Relaxed structures: CrMnAs

In CrMnAs, one Mn atom in 8 was replaced by Ti, V or Fe. All runs used one cell of 24 atoms, in which the atoms and the lattice relaxed.

CrMnAs (P4/nmm), spin-polarized, relaxed in PBEsol:
{"group": "P4/nmm", "origin": 2, "cell": {"a": 3.59, "c": 6.057}, "sites": [["As", "2c", 0.25, 0.25, 0.2761], ["Cr", "2a", 0.25, 0.75, 0], ["Mn", "2c", 0.25, 0.25, 0.6733]]}

Ti substituting for Mn in CrMnAs (P4/nmm), 1 in 8, spin-polarized, relaxed in PBEsol (doubtful):
24
Lattice="7.199 0 0 0 -7.1974 0 -3.5995 -3.5987 -6.102" pbc="T T T"
As 0.019 -8.978 -4.424
As 3.581 -8.978 -4.424
As 0.019 -5.417 -4.424
As 3.581 -5.417 -4.424
Mn -1.8 -7.197 -4.138
Ti -1.8 -3.599 -4.119
Mn 1.8 -3.599 -4.138
Mn 1.8 -7.197 -4.03
Mn -0.013 -5.385 -1.984
Mn 3.613 -5.385 -1.984
Mn -0.013 -1.813 -1.984
Mn 3.613 -1.813 -1.984
As 5.399 -7.197 -1.743
As 1.8 -3.599 -1.742
As 1.8 -7.197 -1.584
As 5.399 -3.599 -1.64
Cr 3.703 -7.197 -0.006
Cr 7.095 -7.197 -0.006
Cr 5.399 -5.429 -0.007
Cr 1.8 -5.294 -0.005
Cr 0.031 -3.599 -0.007
Cr 3.569 -3.599 -0.007
Cr 1.8 -1.903 -0.005
Cr 5.399 -1.768 -0.007

V substituting for Mn in CrMnAs (P4/nmm), 1 in 8, spin-polarized, relaxed in PBEsol:
24
Lattice="7.1644 0 0 0 -7.1684 0 -3.5822 -3.5842 -6.0762" pbc="T T T"
As 0.003 -8.958 -4.391
As 3.58 -8.958 -4.391
As 0.003 -5.379 -4.391
As 3.58 -5.379 -4.391
Mn -1.791 -7.168 -4.102
V -1.791 -3.584 -4.134
Mn 1.791 -3.584 -4.105
Mn 1.791 -7.168 -4.049
Mn -0.01 -5.368 -1.98
Mn 3.592 -5.368 -1.98
Mn -0.01 -1.801 -1.98
Mn 3.592 -1.801 -1.98
As 5.373 -7.168 -1.71
As 1.791 -3.584 -1.711
As 5.373 -3.584 -1.68
As 1.791 -7.168 -1.626
Cr 5.373 -5.386 -0.001
Cr 1.791 -5.319 -0.002
Cr 0.01 -3.584 -0.001
Cr 3.572 -3.584 -0.001
Cr 1.791 -1.849 -0.002
Cr 5.373 -1.783 -0.001
Cr 3.638 0 -0.001
Cr 7.109 0 -0.001

Fe substituting for Mn in CrMnAs (P4/nmm), 1 in 8, spin-polarized, relaxed in PBEsol:
24
Lattice="7.076 0 0 0 -7.2735 0 -3.538 -3.6368 -6.0542" pbc="T T T"
Cr 0.02 -7.274 -6.051
Cr 3.518 -7.274 -6.051
Cr -0.004 -3.637 -6.022
Cr 3.542 -3.637 -6.022
As -0.002 -9.091 -4.377
As 3.54 -9.091 -4.377
As -0.002 -5.456 -4.377
As 3.54 -5.456 -4.377
Fe -1.769 -3.637 -4.153
Mn 1.769 -7.274 -4.067
Mn -1.769 -7.274 -4.046
Mn 1.769 -3.637 -4.048
Mn 0.005 -5.462 -1.977
Mn 3.533 -5.462 -1.977
Mn 0.005 -1.812 -1.977
Mn 3.533 -1.812 -1.977
As 1.769 -7.274 -1.659
As 5.307 -7.274 -1.661
As 1.769 -3.637 -1.663
As 5.307 -3.637 -1.734
Cr 1.769 -5.458 -0.004
Cr 5.307 -5.438 -0.024
Cr 1.769 -1.815 -0.004
Cr 5.307 -1.835 -0.024

Fe substituting for Mn in CrMnAs (P4/nmm), 1 in 8, spin-polarized, relaxed in HSEsol (doubtful):
24
Lattice="7.8788 0 0 0 -7.7589 0 -3.9394 -3.8795 -6.4294" pbc="T T T"
Cr -1.97 -9.697 -6.373
Cr 1.97 -9.69 -6.377
Cr -1.97 -5.821 -6.373
Cr 1.97 -5.828 -6.377
As -0.009 -9.697 -4.712
As 3.949 -9.697 -4.712
As -0.009 -5.821 -4.712
As 3.949 -5.821 -4.712
Fe -1.97 -3.879 -4.367
Mn -1.97 -7.759 -4.231
Mn 1.97 -7.759 -4.246
Mn 1.97 -3.879 -4.243
Mn -0.008 -5.819 -2.173
Mn 3.947 -5.819 -2.173
Mn -0.008 -1.94 -2.173
Mn 3.947 -1.94 -2.173
As 5.909 -3.879 -1.77
As 1.97 -7.759 -1.705
As 5.909 -7.759 -1.683
As 1.97 -3.879 -1.696
Cr -0.021 -3.879 -0.059
Cr 3.96 -3.879 -0.059
Cr 0.022 -7.759 -0.028
Cr 3.917 -7.759 -0.028

Fe substituting for Mn in CrMnAs (P4/nmm), 1 in 8, spin-polarized, relaxed in HSE06 (doubtful):
24
Lattice="8.0089 0 0 0 -7.866 0 -4.0044 -3.933 -6.5057" pbc="T T T"
Cr 2.002 -9.828 -6.45
Cr 2.002 -5.904 -6.45
Cr -2.002 -9.828 -6.447
Cr -2.002 -5.904 -6.447
As -0.007 -9.831 -4.77
As 4.011 -9.831 -4.77
As -0.007 -5.901 -4.77
As 4.011 -5.901 -4.77
Fe -2.002 -3.933 -4.416
Mn -2.002 -7.866 -4.282
Mn 2.002 -7.866 -4.295
Mn 2.002 -3.933 -4.292
Mn -0.008 -5.9 -2.199
Mn 4.012 -5.9 -2.199
Mn -0.008 -1.966 -2.199
Mn 4.012 -1.966 -2.199
As 6.007 -3.933 -1.786
As 2.002 -7.866 -1.723
As 6.007 -7.866 -1.705
As 2.002 -3.933 -1.716
Cr -0.022 -3.933 -0.061
Cr 4.026 -3.933 -0.061
Cr 0.022 -7.866 -0.031
Cr 3.983 -7.866 -0.031
